Relaxed structures: NbMoAl4

Hydrostatic pressure was applied to NbMoAl4. The atoms and the lattice relaxed at each pressure.

NbMoAl4 (F222), at 5 GPa, relaxed in PBE (VASP):
{"group": "F222", "cell": {"a": 4.98, "b": 8.296, "c": 9.043}, "sites": [["Al", "8f", 0, 0.167, 0], ["Al", "8i", 0.25, 0.0831, 0.25], ["Mo", "4d", 0.25, 0.25, 0.75], ["Nb", "4b", 0, 0, 0.5]]}

NbMoAl4 (F222), at 10 GPa, relaxed in PBE (VASP):
{"group": "F222", "cell": {"a": 4.934, "b": 8.183, "c": 8.968}, "sites": [["Al", "8f", 0, 0.1662, 0], ["Al", "8i", 0.25, 0.0837, 0.25], ["Mo", "4d", 0.25, 0.25, 0.75], ["Nb", "4b", 0, 0, 0.5]]}

NbMoAl4 (F222), at 15 GPa, relaxed in PBE (VASP):
{"group": "F222", "cell": {"a": 4.893, "b": 8.086, "c": 8.9}, "sites": [["Al", "8f", 0, 0.1657, 0], ["Al", "8i", 0.25, 0.0841, 0.25], ["Mo", "4d", 0.25, 0.25, 0.75], ["Nb", "4b", 0, 0, 0.5]]}
